Relaxed structures: ZrMn2

In ZrMn2, a fraction x of the Mn atoms was replaced by Al. Every composition used one cell of 12 atoms with 8 of these sites, and the atoms and the lattice relaxed.

Zr4MnAl7 (Amm2), spin-polarized, relaxed in PBEsol (VASP):
{"group": "Amm2", "cell": {"a": 8.623, "b": 5.254, "c": 9.044}, "sites": [["Al", "2b", 0.5, 0, 0.1687], ["Al", "4c", 0.2423, 0, 0.9931], ["Al", "4d", 0, 0.2417, 0.5903], ["Al", "4e", 0.5, 0.2436, 0.4143], ["Mn", "2a", 0, 0, 0.8318], ["Zr", "4c", 0.1817, 0, 0.3336], ["Zr", "4c", 0.3139, 0, 0.6684]]}
